Crystal record: Cu2CoS3 (Pmmn)

Cu2CoS3 was derived from Cu2CoO3 (Pmmn) by replacing O by S.

Method
Structure relaxed by r2SCAN in the program VASP. Relaxed separately: PBEsol (VASP).

Computing times, on virtual CPUs of a shared Intel Xeon server
Method | k-points | One run
r2SCAN (VASP) | 6×3×7 | 1.8 min on 16 CPUs
PBEsol (VASP) | 6×3×7 | 2.3 min on 4 CPUs
SCAN+rVV10 (VASP) | 6×3×7 | 8.9 min on 6 CPUs
HSE06 (VASP) | 4×2×4 | 24 min on 16 CPUs
One run is the wall time to compute the 12-atom cell from scratch, at fixed geometry with those k-points, plus any analysis of its bands, orbitals and charges, which differs between methods.

An atom moved by 1.1 Å as the cell relaxed, so its bonds may not be those that it was built with. The cell's proportions changed by 60% as it relaxed. The properties listed below are for a state with no moment on Co. The formation energy's elemental references include the S8 molecule. Optical values are for the mean permittivity over polarisations, from direct transitions, broadened by 0.1 eV or more, and lack excitons, local fields and phonons. They have a k-mesh of their own (10×6×12), which can leave them a few per cent off. Free electrons have Gaussian fillings of 0.2 eV here, and an assumed damping of 0.1 eV. In tests on known metals, the reflectance of orange or red light was typically 5 points off, but up to 30 in coloured ones such as copper and gold.

Properties
Property | Method and value
Formation energy (eV/atom) | r2SCAN gives −0.250, PBEsol gives −0.214
Volume per atom (Å³) | r2SCAN gives 17.88, PBEsol gives 17.48
Reflectance at 589 nm (%) | r2SCAN gives 66.5, PBEsol gives 64.9
Refractive index at 589 nm | r2SCAN gives 1.21, PBEsol gives 1.28

It has no band gap in r2SCAN, and the states at the Fermi level are mainly Co d, S p and Cu d. PBEsol+DMFT in the program w2dynamics has no result, as it moved more charge than its fixed density allows.

Structure
The crystal is orthorhombic (Pmmn). Its primitive cell in JSON:
{"lattice_angstrom": [[3.7459, 0.0, 0.0], [0.0, 11.2253, 0.0], [0.0, 0.0, 5.1024]], "species": ["S", "S", "S", "S", "S", "S", "Co", "Co", "Cu", "Cu", "Cu", "Cu"], "fractional": [[0.0, 0.5, 0.4139], [0.5, 0.0, 0.5861], [0.0, 0.8561, 0.1246], [0.5, 0.6439, 0.8754], [0.0, 0.1439, 0.1246], [0.5, 0.3561, 0.8754], [0.0, 0.0, 0.3878], [0.5, 0.5, 0.6122], [0.0, 0.3469, 0.1355], [0.5, 0.1531, 0.8645], [0.0, 0.6531, 0.1355], [0.5, 0.8469, 0.8645]]}